Relaxed structures from a DFT study of N on Se's site in As2Se3 (P21/c)

They can include metastable forms and reference structures, such as a clean host or a free molecule. Learned potentials proposed many of the starting structures, and made any amorphous part.

A periodic cell (As24NSe35, charge -1), relaxed in r2SCAN+rVV10:
60
Lattice="0 9.9959 0 0.1042 0 12.0943 12.9675 0 0.0064" pbc="T T T"
As 3.811 6.746 0.099
As 8.167 6.753 0.136
Se 0.12 8.761 1.129
Se 4.461 8.776 1.185
Se 8.77 8.78 1.249
Se 1.896 2.038 1.489
Se 6.257 2.028 1.492
Se 10.574 2.079 1.532
Se 2.285 5.896 1.814
Se 6.612 5.878 1.825
Se 10.946 5.913 1.819
As 1.672 7.994 2.831
As 6.038 7.976 2.853
As 10.347 7.981 2.913
As 4.834 3.031 3.208
As 0.501 3.069 3.21
As 9.2 3.135 3.269
Se 4.234 0.903 4.184
Se 12.878 0.946 4.201
Se 8.622 0.978 4.21
Se 8.98 6.935 4.621
Se 0.297 7.003 4.59
Se 4.625 6.985 4.58
Se 2.078 3.815 4.887
Se 6.37 3.804 4.904
Se 10.732 3.876 5.004
As 2.723 1.743 5.906
As 7.082 1.749 5.924
As 11.405 1.774 5.958
As 1.71 8.246 6.192
As 6.06 8.209 6.17
As 10.421 8.11 6.275
Se 2.43 6.18 7.201
Se 6.72 6.18 7.241
N 10.854 6.691 7.296
Se 4.133 2.93 7.532
Se 8.458 2.971 7.549
Se 12.8 3.013 7.552
Se 0.243 9.031 7.912
Se 4.551 9.079 7.891
Se 8.756 9.154 7.862
As 12.137 6.816 8.496
As 3.958 6.959 8.883
As 8.326 7.022 8.871
As 11.383 1.975 9.248
As 2.717 1.93 9.253
As 7.087 1.92 9.275
Se 2.137 4.061 10.232
Se 6.473 4.051 10.245
Se 10.789 4.096 10.252
Se 2.496 7.931 10.582
Se 6.876 7.956 10.62
Se 11.087 7.986 10.561
Se 4.279 1.172 10.944
Se 12.92 1.182 10.942
Se 8.659 1.188 10.965
As 0.614 3.247 11.956
As 4.957 3.234 11.966
As 9.281 3.266 11.985
As 12.497 6.754 12.099

A periodic cell (As24NSe35, charge +1), relaxed in r2SCAN+rVV10:
60
Lattice="0 9.9959 0 0.1042 0 12.0943 12.9675 0 0.0064" pbc="T T T"
As 3.69 6.501 0.034
As 12.449 6.681 0.068
As 8.119 6.759 0.21
Se 4.814 8.559 0.909
Se 0.117 8.767 1.087
Se 8.813 8.816 1.252
Se 1.929 1.962 1.47
Se 6.278 1.968 1.493
Se 10.578 2.021 1.532
Se 10.92 5.896 1.814
Se 6.797 5.724 1.945
Se 2.283 5.9 1.879
As 1.637 8.039 2.802
As 10.427 8.023 2.868
As 6.284 7.818 2.953
As 0.53 3.003 3.182
As 4.84 2.979 3.196
As 9.211 3.094 3.259
Se 4.293 0.858 4.19
Se 12.877 0.915 4.215
Se 8.603 0.985 4.251
Se 0.273 7.021 4.547
Se 4.679 7.002 4.554
Se 9.003 7.009 4.59
Se 2.118 3.766 4.84
Se 6.353 3.856 4.875
Se 10.776 3.883 4.955
As 2.75 1.717 5.893
As 7.068 1.848 5.947
As 11.412 1.808 5.956
As 1.636 8.223 6.194
As 6.082 8.278 6.182
As 10.292 8.293 6.242
Se 2.362 6.15 7.151
Se 6.934 6.255 7.179
Se 4.138 2.942 7.512
Se 12.816 3.028 7.544
Se 8.465 3.091 7.548
N 10.3 6.964 7.601
Se 8.654 9.453 7.687
Se 13.011 8.925 7.88
Se 4.528 9.03 7.898
As 11.915 6.825 8.573
As 8.696 7.209 8.599
As 3.926 6.876 8.816
As 2.751 1.909 9.229
As 11.385 2.003 9.23
As 7.079 2.044 9.26
Se 2.148 4.018 10.239
Se 6.478 4.124 10.299
Se 10.812 4.097 10.296
Se 2.465 7.802 10.56
Se 11.139 7.931 10.628
Se 12.929 1.15 10.892
Se 4.33 1.17 10.906
Se 8.649 1.197 10.912
Se 6.447 8.132 11.208
As 0.63 3.175 11.959
As 4.981 3.196 11.99
As 9.287 3.22 12.006

A periodic cell (As24NSe35, atomic moments summing to 0.7 μB), relaxed in r2SCAN+rVV10:
60
Lattice="0 9.9959 0 0.1042 0 12.0943 12.9675 0 0.0064" pbc="T T T"
As 3.75 6.739 0.13
As 8.115 6.706 0.137
As 12.412 6.751 0.097
Se 0.109 8.806 1.148
Se 4.396 8.785 1.195
Se 8.768 8.76 1.207
Se 1.936 2.009 1.471
Se 6.284 1.975 1.485
Se 10.602 2.039 1.509
Se 2.227 5.884 1.843
Se 6.575 5.869 1.833
Se 10.941 5.886 1.853
As 1.644 8.001 2.842
As 5.984 7.975 2.839
As 10.354 7.985 2.892
As 0.544 3.045 3.19
As 4.868 3.002 3.195
As 9.222 3.107 3.234
Se 4.26 0.897 4.196
Se 12.916 0.942 4.206
Se 8.647 0.971 4.21
Se 0.263 6.997 4.604
Se 4.587 6.986 4.584
Se 8.997 6.968 4.642
Se 2.129 3.817 4.85
Se 6.409 3.806 4.875
Se 10.755 3.874 4.97
As 2.759 1.765 5.912
As 7.095 1.757 5.916
As 11.439 1.796 5.947
As 6.017 8.206 6.17
As 1.668 8.262 6.186
As 10.405 8.19 6.27
Se 2.303 6.19 7.234
Se 6.698 6.172 7.228
N 10.769 6.805 7.403
Se 4.174 2.968 7.516
Se 8.476 2.983 7.535
Se 12.821 3.059 7.531
Se 4.506 9.037 7.898
Se 0.206 9.124 7.889
Se 8.767 9.129 7.885
As 12.147 6.949 8.508
As 3.885 6.93 8.899
As 8.281 6.976 8.882
As 2.771 1.936 9.231
As 11.424 1.997 9.224
As 7.102 1.935 9.257
Se 2.187 4.053 10.231
Se 10.817 4.094 10.244
Se 6.506 4.04 10.264
Se 2.444 7.925 10.599
Se 6.834 7.944 10.633
Se 11.072 7.936 10.635
Se 4.323 1.152 10.919
Se 8.703 1.169 10.912
Se 12.97 1.177 10.896
As 0.658 3.224 11.945
As 4.987 3.195 11.974
As 9.315 3.231 11.971

A periodic cell (As24NSe35, charge -1), relaxed in r2SCAN+rVV10:
60
Lattice="0 9.9959 0 0.1042 0 12.0943 12.9675 0 0.0064" pbc="T T T"
As 8.119 6.717 0.155
As 3.78 6.75 0.161
As 12.44 6.767 0.176
Se 4.468 8.811 1.174
Se 8.769 8.785 1.172
Se 0.112 8.85 1.179
Se 1.875 1.939 1.536
Se 6.233 1.988 1.467
Se 10.55 2.005 1.484
Se 6.594 5.909 1.878
Se 10.946 5.934 1.909
Se 2.256 5.978 1.891
As 6.019 8.04 2.864
As 1.676 8.116 2.873
As 10.317 8.05 2.884
As 4.795 2.998 3.179
As 9.138 3.02 3.217
As 0.451 2.939 3.295
Se 4.187 0.906 4.215
Se 8.489 0.877 4.168
N 0.08 1.442 4.278
Se 4.606 7.037 4.587
Se 8.921 7.027 4.601
Se 0.281 7.088 4.588
Se 2.151 3.89 4.806
Se 10.633 3.72 4.923
Se 6.348 3.788 4.867
As 11.827 1.616 5.539
As 7.015 1.728 5.896
As 2.648 1.842 5.899
As 6.02 8.226 6.205
As 10.338 8.236 6.204
As 1.685 8.266 6.214
Se 2.358 6.197 7.23
Se 6.678 6.161 7.231
Se 11.004 6.157 7.211
Se 8.482 2.899 7.479
Se 4.089 2.987 7.532
Se 12.878 3.059 7.493
Se 0.165 9.052 7.939
Se 4.518 9.074 7.926
Se 8.829 9.064 7.931
As 8.247 6.929 8.905
As 12.546 6.91 8.913
As 3.909 6.956 8.92
As 11.456 2 9.119
As 7.047 1.95 9.217
As 2.677 1.998 9.254
Se 6.448 4.056 10.237
Se 10.801 4.059 10.214
Se 2.138 4.088 10.337
Se 6.838 7.938 10.63
Se 11.136 7.935 10.629
Se 2.494 7.967 10.634
Se 4.275 1.164 10.892
Se 8.619 1.176 10.892
Se 12.93 1.187 10.89
As 9.293 3.216 11.939
As 0.612 3.186 12.031
As 4.926 3.195 11.959

A periodic cell (As24NSe35, charge +1), relaxed in r2SCAN+rVV10:
60
Lattice="0 9.9959 0 0.1042 0 12.0943 12.9675 0 0.0064" pbc="T T T"
As 3.773 6.727 0.13
As 8.101 6.782 0.133
As 12.426 6.81 0.159
Se 4.418 8.771 1.188
Se 8.678 8.834 1.215
Se 0.158 8.852 1.181
Se 6.237 2 1.497
Se 1.672 2.089 1.458
Se 10.764 1.988 1.691
Se 6.589 5.873 1.836
Se 10.871 5.981 1.844
Se 2.257 5.886 1.851
As 12.971 3.23 2.773
As 1.684 8.001 2.854
As 5.988 7.975 2.851
As 10.282 8.089 2.861
As 4.876 2.992 3.247
As 9.054 3.006 3.262
Se 4.331 0.828 4.172
Se 8.615 0.851 4.258
N 0.276 2.299 4.408
Se 0.244 6.965 4.536
Se 4.601 6.934 4.572
Se 8.903 7.096 4.594
Se 6.511 3.757 4.88
Se 10.481 3.987 4.917
Se 1.718 3.416 4.972
As 11.757 2.031 5.577
As 2.882 1.523 5.954
As 7.097 1.681 5.965
As 1.673 8.14 6.142
As 5.993 8.171 6.171
As 10.351 8.264 6.202
Se 2.314 6.093 7.192
Se 6.696 6.152 7.243
Se 10.972 6.201 7.249
Se 4.197 2.877 7.483
Se 12.799 3.018 7.538
Se 8.513 2.904 7.564
Se 0.214 9.045 7.872
Se 4.461 8.998 7.88
Se 8.811 9.087 7.916
As 3.877 6.885 8.883
As 8.231 6.972 8.921
As 12.561 6.958 8.914
As 11.305 1.914 9.137
As 2.785 1.913 9.251
As 7.175 1.911 9.347
Se 2.212 4.069 10.171
Se 10.781 4.065 10.164
Se 6.579 4.046 10.315
Se 2.489 7.934 10.598
Se 6.799 7.991 10.62
Se 11.155 7.998 10.616
Se 12.907 1.169 10.817
Se 4.322 1.163 10.951
Se 8.781 1.161 11.021
As 0.571 3.267 11.752
As 4.974 3.231 11.971
As 9.435 3.265 11.979

A periodic cell (As24NSe35, atomic moments summing to 0.7 μB), relaxed in r2SCAN+rVV10:
60
Lattice="0 9.9959 0 0.1042 0 12.0943 12.9675 0 0.0064" pbc="T T T"
As 8.063 6.728 0.165
As 3.718 6.775 0.171
As 12.401 6.775 0.191
Se 4.382 8.828 1.21
Se 8.707 8.786 1.202
Se 0.035 8.853 1.218
Se 6.282 2.009 1.439
Se 10.616 1.99 1.442
Se 1.914 1.97 1.464
Se 6.525 5.907 1.873
Se 10.881 5.906 1.895
Se 2.197 5.958 1.891
As 5.956 8.031 2.872
As 10.26 8.014 2.894
As 1.612 8.087 2.886
As 4.853 3.01 3.174
As 9.197 2.991 3.167
As 0.507 2.807 3.321
Se 8.543 0.858 4.131
Se 4.248 0.903 4.188
N 0.158 1.315 4.287
Se 0.223 7.047 4.603
Se 4.552 7.021 4.601
Se 8.87 6.981 4.615
Se 2.168 3.851 4.782
Se 10.758 3.643 4.87
Se 6.416 3.783 4.851
As 11.897 1.51 5.556
As 7.067 1.709 5.862
As 2.709 1.798 5.888
As 1.624 8.247 6.213
As 5.968 8.219 6.211
As 10.283 8.205 6.206
Se 10.932 6.146 7.249
Se 2.311 6.194 7.242
Se 6.612 6.162 7.257
Se 8.56 2.879 7.421
Se 12.923 2.995 7.443
Se 4.127 2.986 7.503
Se 0.099 9.036 7.938
Se 4.465 9.089 7.929
Se 8.777 9.067 7.925
As 8.193 6.943 8.916
As 12.493 6.905 8.936
As 3.856 6.974 8.932
As 11.49 1.975 9.108
As 2.718 1.997 9.231
As 7.128 1.966 9.204
Se 6.552 4.084 10.22
Se 10.862 4.059 10.181
Se 2.171 4.091 10.301
Se 2.439 7.995 10.644
Se 6.783 7.951 10.646
Se 11.087 7.937 10.651
Se 4.36 1.208 10.86
Se 8.703 1.168 10.85
Se 12.981 1.18 10.864
As 5.01 3.248 11.932
As 9.35 3.219 11.905
As 0.616 3.211 11.974

A periodic cell (As24NSe35, charge -1), relaxed in r2SCAN+rVV10:
60
Lattice="0 9.9959 0 0.1042 0 12.0943 12.9675 0 0.0064" pbc="T T T"
As 8.124 6.733 0.139
As 3.707 6.73 0.203
As 12.462 6.778 0.187
Se 4.505 8.792 1.16
Se 8.808 8.761 1.212
Se 12.966 8.777 1.354
Se 1.93 2.034 1.465
Se 6.221 2.028 1.469
Se 10.568 1.998 1.485
Se 10.879 5.819 1.824
Se 2.235 5.94 1.94
Se 6.596 5.895 1.862
As 10.329 7.896 2.896
As 6.037 8.026 2.856
As 1.719 8.139 3.071
As 4.802 3.039 3.188
As 9.153 3.019 3.192
As 0.542 3.101 3.166
Se 4.2 0.913 4.175
Se 8.535 0.896 4.182
Se 12.915 0.981 4.167
Se 8.853 6.909 4.585
Se 4.609 7.049 4.595
N 0.832 7.676 4.569
Se 2.097 3.882 4.846
Se 6.369 3.802 4.872
Se 10.697 3.807 4.872
As 7.034 1.74 5.904
As 2.703 1.798 5.891
As 11.39 1.75 5.894
As 1.745 8.342 5.972
As 10.328 8.134 6.14
As 6.033 8.226 6.228
Se 10.971 6.124 7.236
Se 2.306 6.245 7.168
Se 6.683 6.162 7.257
Se 8.45 2.932 7.517
Se 4.14 2.963 7.508
Se 12.785 2.954 7.518
Se 13.027 9.09 7.739
Se 8.859 9.054 7.88
Se 4.569 9.055 7.975
As 12.575 7.012 8.84
As 3.806 6.938 8.891
As 8.267 6.951 8.914
As 2.735 1.933 9.216
As 11.424 1.885 9.244
As 7.049 1.928 9.25
Se 10.817 4.017 10.224
Se 2.134 4.056 10.205
Se 6.465 4.06 10.226
Se 2.445 7.974 10.648
Se 6.829 7.95 10.631
Se 11.175 7.968 10.623
Se 12.976 1.133 10.941
Se 4.285 1.173 10.915
Se 8.611 1.156 10.932
As 0.634 3.223 11.936
As 4.934 3.239 11.941
As 9.297 3.218 11.947

A periodic cell (As24NSe35, charge +1), relaxed in r2SCAN+rVV10:
60
Lattice="0 9.9959 0 0.1042 0 12.0943 12.9675 0 0.0064" pbc="T T T"
As 7.96 6.73 0.103
As 12.568 6.812 0.233
As 3.813 6.68 0.4
Se 8.651 8.802 1.134
Se 4.51 8.8 1.274
Se 0.138 8.879 1.309
Se 6.28 1.994 1.529
Se 10.617 1.996 1.527
Se 1.971 2.123 1.536
Se 10.846 5.916 1.732
Se 6.609 5.901 1.916
Se 2.228 6.01 2.089
As 10.222 7.993 2.796
As 6.08 8.042 2.944
As 1.862 8.276 2.941
As 4.877 3.031 3.244
As 9.159 2.979 3.223
As 0.594 3.174 3.262
Se 8.591 0.863 4.233
Se 12.991 1.044 4.223
Se 4.284 0.92 4.258
N 0.796 7.937 4.448
Se 8.868 6.949 4.534
Se 12.615 6.423 4.737
Se 4.675 7.018 4.668
Se 6.45 3.791 4.921
Se 10.639 3.799 4.952
Se 2.191 3.866 4.977
As 7.081 1.727 5.949
As 2.798 1.789 5.993
As 11.47 1.775 5.955
As 1.449 7.305 6.097
As 10.421 8.049 6.092
As 6.106 8.181 6.266
Se 6.822 6.149 7.328
Se 10.619 6.086 7.486
Se 8.503 2.929 7.555
Se 4.215 3.008 7.579
Se 12.847 3.01 7.559
Se 0.259 8.787 7.638
Se 8.924 9.164 7.817
Se 4.376 8.859 7.885
As 12.507 6.858 8.915
As 8.436 7.094 8.895
As 7.105 1.939 9.278
As 2.799 1.989 9.287
As 11.451 1.989 9.281
As 4.606 7.049 9.407
Se 2.23 4.115 10.262
Se 6.551 4.056 10.305
Se 10.838 4.087 10.314
Se 6.609 8.155 10.621
Se 2.733 7.9 10.71
Se 11.322 8.029 10.65
Se 8.723 1.155 10.907
Se 4.333 1.189 10.977
Se 13.01 1.213 10.961
As 5.007 3.229 12.012
As 9.305 3.192 12.011
As 0.69 3.286 11.971

A periodic cell (As24NSe35, atomic moments summing to 0.7 μB), relaxed in r2SCAN+rVV10:
60
Lattice="0 9.9959 0 0.1042 0 12.0943 12.9675 0 0.0064" pbc="T T T"
As 8.123 6.738 0.149
As 3.74 6.746 0.194
As 12.493 6.738 0.192
Se 4.412 8.815 1.181
Se 8.824 8.78 1.189
Se 0.098 8.777 1.312
Se 6.21 2.028 1.46
Se 10.558 1.993 1.484
Se 1.903 2.056 1.469
Se 6.574 5.924 1.855
Se 10.939 5.86 1.869
Se 2.288 5.898 1.983
As 6.026 8.063 2.839
As 10.344 7.957 2.891
As 1.753 8.054 2.999
As 4.808 3.049 3.179
As 9.132 3.015 3.182
As 0.466 3.087 3.154
Se 8.522 0.903 4.183
Se 4.176 0.954 4.192
Se 12.884 0.97 4.173
Se 8.892 6.973 4.59
Se 4.631 7.084 4.592
N 0.931 7.752 4.571
Se 2.032 3.874 4.821
Se 6.366 3.811 4.871
Se 10.666 3.804 4.872
As 2.667 1.824 5.904
As 7.027 1.752 5.908
As 11.361 1.754 5.895
As 1.81 8.261 6.065
As 10.352 8.18 6.159
As 6.04 8.261 6.242
Se 2.36 6.155 7.141
Se 11.022 6.144 7.201
Se 6.681 6.181 7.249
Se 8.444 2.943 7.521
Se 4.117 2.969 7.512
Se 12.756 2.961 7.516
Se 0.167 9.064 7.761
Se 8.868 9.057 7.903
Se 4.516 9.057 7.965
As 12.62 6.959 8.837
As 3.855 6.922 8.89
As 8.267 6.947 8.915
As 2.711 1.943 9.225
As 7.044 1.936 9.249
As 11.391 1.902 9.243
Se 10.809 4.026 10.23
Se 2.114 4.071 10.199
Se 6.471 4.064 10.232
Se 11.238 7.948 10.614
Se 2.463 7.953 10.633
Se 6.835 7.953 10.634
Se 12.961 1.141 10.929
Se 4.272 1.188 10.914
Se 8.613 1.158 10.92
As 0.608 3.228 11.926
As 4.929 3.25 11.935
As 9.287 3.211 11.948

A periodic cell (As24NSe35, charge +1), relaxed in r2SCAN+rVV10:
60
Lattice="0 9.9959 0 0.1042 0 12.0943 12.9675 0 0.0064" pbc="T T T"
As 3.674 6.676 0.166
As 8.022 6.734 0.163
Se 0.154 8.786 1.099
Se 8.699 8.799 1.154
Se 4.095 8.754 1.343
Se 1.934 2.002 1.463
Se 6.278 1.97 1.482
Se 10.601 2.045 1.486
Se 10.947 5.87 1.691
Se 2.131 5.824 1.881
Se 6.493 5.936 1.884
As 10.387 7.997 2.652
As 1.667 8.023 2.777
As 5.883 8.039 2.882
As 0.528 3.018 3.179
As 4.864 2.986 3.191
As 9.228 3.115 3.215
Se 4.254 0.889 4.219
Se 12.92 0.919 4.206
Se 8.681 0.979 4.19
Se 9.186 6.988 4.535
Se 4.591 6.992 4.642
Se 2.115 3.794 4.838
Se 6.412 3.778 4.866
Se 10.783 3.868 4.939
Se 12.998 6.984 4.892
As 10.873 8.27 5.691
As 7.135 1.747 5.901
As 2.729 1.757 5.927
As 11.442 1.802 5.95
As 1.719 8.249 6.247
As 5.994 8.21 6.239
Se 2.336 6.148 7.246
Se 6.639 6.12 7.214
N 10.596 7.588 7.448
Se 4.164 2.934 7.524
Se 8.495 2.967 7.532
Se 12.829 3.068 7.527
Se 4.456 9.038 7.937
Se 0.388 9.218 7.992
Se 9.215 8.722 8.061
As 12.106 7.185 8.513
As 3.907 6.876 8.905
As 8.099 6.774 8.985
As 2.753 1.936 9.249
As 7.099 1.935 9.242
As 11.432 2.003 9.216
Se 6.467 4.037 10.246
Se 2.189 4.056 10.25
Se 10.827 4.095 10.24
Se 2.446 7.888 10.612
Se 6.736 7.936 10.619
Se 11.134 7.971 10.586
Se 4.316 1.135 10.922
Se 8.682 1.167 10.897
Se 12.953 1.186 10.909
As 9.304 3.232 11.949
As 0.645 3.227 11.95
As 4.973 3.173 11.975
As 12.622 6.703 12.095

A periodic cell (As24NSe35, charge -1), relaxed in r2SCAN+rVV10:
60
Lattice="0 9.9959 0 0.1042 0 12.0943 12.9675 0 0.0064" pbc="T T T"
As 12.352 6.739 0.035
As 3.756 6.727 0.134
As 8.123 6.751 0.152
Se 0.086 8.752 1.147
Se 4.396 8.764 1.207
Se 8.711 8.779 1.27
Se 1.893 1.995 1.5
Se 6.261 1.985 1.506
Se 10.564 2.049 1.545
Se 2.24 5.836 1.837
Se 6.562 5.852 1.828
Se 10.897 5.874 1.831
As 1.624 7.94 2.836
As 5.984 7.948 2.856
As 10.3 7.955 2.91
As 0.5 3.024 3.222
As 4.835 2.989 3.217
As 9.19 3.105 3.283
Se 4.228 0.869 4.206
Se 12.872 0.912 4.226
Se 8.611 0.955 4.235
Se 8.935 6.909 4.625
Se 0.249 6.952 4.597
Se 4.584 6.958 4.593
Se 2.081 3.777 4.893
Se 6.358 3.779 4.915
Se 10.727 3.842 5.017
As 2.715 1.708 5.926
As 7.065 1.727 5.947
As 11.401 1.749 5.981
As 1.659 8.2 6.193
As 6.022 8.179 6.18
As 10.377 8.087 6.281
Se 2.353 6.143 7.238
Se 6.683 6.156 7.258
N 10.741 6.673 7.332
Se 4.131 2.898 7.541
Se 8.445 2.953 7.564
Se 12.793 2.997 7.568
Se 0.18 8.986 7.899
Se 4.503 9.029 7.904
Se 8.709 9.142 7.858
As 12.077 6.773 8.488
As 3.901 6.918 8.905
As 8.302 7.008 8.872
As 2.728 1.893 9.268
As 7.078 1.906 9.293
As 11.376 1.952 9.262
Se 2.141 4.024 10.245
Se 6.472 4.034 10.271
Se 10.783 4.07 10.27
Se 2.445 7.901 10.604
Se 6.84 7.946 10.633
Se 11.067 7.959 10.575
Se 4.296 1.139 10.954
Se 8.659 1.167 10.975
Se 12.91 1.15 10.951
As 0.616 3.21 11.967
As 4.961 3.199 11.987
As 9.273 3.24 12.005

A periodic cell (As24NSe35, charge -1), relaxed in r2SCAN+rVV10:
60
Lattice="0 9.9959 0 0.1042 0 12.0943 12.9675 0 0.0064" pbc="T T T"
As 12.421 6.74 0.059
As 3.853 6.779 0.127
As 8.085 6.791 0.066
Se 0.163 8.771 1.129
Se 4.378 8.818 1.25
Se 8.747 8.794 1.226
Se 1.923 2.006 1.49
Se 6.287 2.03 1.502
Se 10.578 2.087 1.532
Se 2.296 5.842 1.808
Se 6.557 5.893 1.804
Se 10.943 5.897 1.829
As 1.685 7.936 2.827
As 6.005 7.979 2.853
As 10.343 8.008 2.856
As 0.536 3.043 3.212
As 4.848 3.018 3.208
As 9.213 3.15 3.268
Se 4.266 0.892 4.207
Se 12.895 0.932 4.214
Se 8.619 1.003 4.213
Se 0.273 6.951 4.583
Se 4.631 6.969 4.606
Se 8.962 6.97 4.58
Se 2.113 3.788 4.885
Se 6.367 3.827 4.902
Se 10.762 3.886 5
As 2.749 1.722 5.924
As 7.075 1.775 5.926
As 11.422 1.783 5.959
As 1.66 8.184 6.185
As 6.105 8.184 6.168
As 10.312 8.195 6.256
Se 2.361 6.151 7.247
Se 6.89 6.166 7.197
Se 4.161 2.922 7.538
Se 8.473 2.985 7.549
N 10.448 6.825 7.491
Se 12.819 3.008 7.559
Se 8.678 9.258 7.817
Se 0.105 8.96 7.857
Se 4.568 9.027 7.87
As 11.974 6.823 8.502
As 8.632 7.011 8.718
As 3.963 6.927 8.88
As 2.771 1.901 9.265
As 7.091 1.95 9.278
As 11.385 1.982 9.251
Se 2.167 4.028 10.243
Se 6.492 4.078 10.252
Se 10.822 4.102 10.266
Se 2.526 7.917 10.583
Se 6.853 7.985 10.599
Se 11.117 7.972 10.596
Se 12.928 1.172 10.93
Se 4.34 1.163 10.952
Se 8.666 1.202 10.96
As 0.643 3.221 11.963
As 4.987 3.236 11.975
As 9.285 3.275 11.989

A periodic cell (As48NSe71, atomic moments summing to 0.7 μB), relaxed in r2SCAN+rVV10:
120
Lattice="0.1042 9.9959 12.0943 -0.1042 9.9959 -12.0943 -12.9675 9.9959 -0.0064" pbc="T T T"
Se -2.505 12.071 -10.58
Se -6.49 15.894 -10.251
As -11.425 18.023 -9.286
As -3.891 13.108 -8.834
Se -0.212 10.932 -7.877
Se -4.478 10.966 -7.885
Se -12.806 17.023 -7.531
Se -8.5 17.013 -7.524
Se -4.127 16.958 -7.45
Se -6.672 13.816 -7.223
Se -2.334 13.874 -7.128
As -6.01 11.769 -6.164
As -10.346 21.749 -6.164
As -1.691 11.793 -6.133
As -2.753 8.262 -5.922
As -7.095 18.244 -5.934
As -11.405 18.256 -5.933
Se -2.112 6.213 -4.861
Se -10.767 16.204 -4.873
Se -6.474 16.199 -4.857
N -2.319 16.819 -4.69
Se -8.954 12.996 -4.572
Se -4.63 13.002 -4.557
Se -0.286 13.029 -4.555
Se -8.939 22.973 -4.572
Se -4.264 9.107 -4.198
Se -12.906 19.104 -4.2
Se -8.598 19.098 -4.202
Se -4.327 19.122 -4.204
As -0.937 16.982 -3.581
As -4.851 6.993 -3.193
As -0.537 6.994 -3.194
As -9.192 16.981 -3.205
As -4.882 16.991 -3.214
As -10.367 11.99 -2.848
As -6.026 11.974 -2.835
As -1.696 12 -2.842
As -10.351 21.975 -2.84
As -6.004 21.972 -2.838
Se -2.305 4.121 -1.839
Se -10.959 14.101 -1.843
Se -6.634 14.087 -1.841
Se -2.299 14.112 -1.848
Se -10.942 24.093 -1.848
Se -6.248 8 -1.459
Se -1.941 8.003 -1.459
Se -2.023 17.932 -1.49
Se -10.595 17.987 -1.467
Se -6.273 17.99 -1.467
Se -0.148 1.207 -1.192
Se -8.794 11.197 -1.186
Se -4.439 11.201 -1.175
Se -0.131 11.204 -1.173
Se -8.769 21.194 -1.18
Se -4.419 21.209 -1.168
As -3.804 3.276 -0.099
As -12.475 13.248 -0.123
As -8.144 13.24 -0.119
As -3.805 13.259 -0.125
As -12.45 23.248 -0.121
As -8.123 23.24 -0.118
As -4.862 6.757 0.14
As -0.547 6.768 0.141
As -9.209 16.749 0.134
As -0.569 16.737 0.058
As -4.871 16.75 0.121
As -9.203 26.748 0.107
Se -12.902 28.784 1.131
Se -8.546 8.802 1.168
Se -4.224 8.792 1.229
Se -12.874 18.812 1.2
Se -8.57 18.802 1.192
Se -4.185 18.798 1.169
Se -11.083 12.014 1.477
Se -6.743 12.004 1.469
Se -2.406 12.023 1.467
Se -11.057 22.014 1.473
Se -6.723 22.009 1.478
Se -2.056 15.875 1.817
Se -10.711 25.902 1.834
Se -2.045 5.904 1.866
Se -10.718 15.898 1.859
Se -6.371 15.925 1.863
As -6.978 8.012 2.841
As -2.616 17.991 2.831
As -2.656 7.997 2.905
As -11.31 18.015 2.865
As -6.988 18.036 2.856
As -12.467 13.043 3.216
As -8.142 13.011 3.204
As -3.815 13.022 3.199
As -12.464 23.025 3.201
As -8.134 23.017 3.205
Se -8.734 10.898 4.207
Se -4.402 10.907 4.201
Se -0.078 10.912 4.204
Se -8.733 20.906 4.207
Se -12.701 17.026 4.619
Se -8.369 17.019 4.591
Se -4.044 17.023 4.572
Se -10.87 13.806 4.87
Se -6.562 13.8 4.864
Se -2.241 13.798 4.868
Se -10.88 23.809 4.859
As -1.588 11.749 5.93
As -5.91 11.752 5.925
As -10.246 21.761 5.925
As -11.287 18.284 6.193
As -6.975 18.257 6.188
As -2.606 8.185 6.251
Se -10.663 16.209 7.236
Se -6.329 16.205 7.24
Se -4.515 12.995 7.518
Se -0.207 13.01 7.518
Se -12.764 19.147 7.896
Se -8.481 19.094 7.917
As -9.093 16.969 8.895
As -1.618 12.003 9.243
Se -6.512 14.088 10.248
Se -10.54 17.939 10.61
